Computed properties of TiNbTa4C6 (C2/m)

This crystal was built from HfTa2C3 (Immm) by replacing Hf by Ti, then replacing 50% of the Ti by Nb in an ordered pattern.

r2SCAN: meta-GGA DFT (our DFT code), gave the structure
HSE06: hybrid DFT (our DFT code), relaxed for itself
PBEsol: plane-wave DFT (our DFT code), relaxed for itself
PET-OMAD-S: machine-learned potential, relaxed for itself

Computing times, on virtual CPUs of a shared AMD EPYC server
Method | k-points | One run
r2SCAN (our DFT code) | 7×7×6 | 83 s on 1 CPU
PBEsol (our DFT code) | 7×7×6 | 60 s on 1 CPU
TM (VASP) | 7×7×6 | not given
r2SCAN+SOC (our DFT code) | 7×7×6 | 96 s on 2 CPUs
HSE06 (our DFT code) | 7×7×6 | 74 s on 6 CPUs
HSE12 (our DFT code) | 7×7×6 | 76 s on 6 CPUs
PET-OMAD-S | n/a | under 1 s on 1 CPU
One run is the wall time to compute the 12-atom cell from scratch, at fixed geometry with those k-points, plus any analysis of its bands, orbitals and charges, which differs between methods.

The formation energy's elemental references include diamond-cubic C. HSE06 tends to make a metal's bands too wide and its moments too large, so a GGA is often nearer to measurement. The density of states is a broadened average over interpolated bands, and can be 20% or more from the value at the Fermi level itself.

Monoclinic, C2/m (No. 12), with a = 5.443 Å, b = 9.434 Å, c = 5.442 Å, β = 109.4°
C 4i (0.254, 0, 0.746), 8j (0.253, 0.167, 0.252)
Nb 2a (0, 0, 0)
Ti 2d (0, 1/2, 1/2)
Ta 4g (0, 0.336, 0), 4h (0, 0.166, 1/2)

Property | r2SCAN | HSE06 | PBEsol | PET-OMAD-S
Formation energy (eV/atom) | −0.821 | −0.817 | −0.750 | −0.757
Volume per atom (Å³) | 10.98 | 10.85 | 10.79 | 10.79
Bulk modulus (GPa) | n/a | 336 | 327 | 289
Density of states within 0.4 eV of E_F (states/eV per atom) | 0.30 | 0.25 | 0.31 | n/a
Shear modulus (GPa) | n/a | 237 | 226 | 157
Debye temperature from elasticity (K) | n/a | 662 | 647 | 542

It has no band gap in r2SCAN. It has none in HSE06 or HSE12 either.

At 0 K, r2SCAN finds no imaginary vibration at the zone centre. Its r2SCAN energy of mixing from TiTa2C3 and NbTa2C3 in the Immm structure is −3 meV/atom.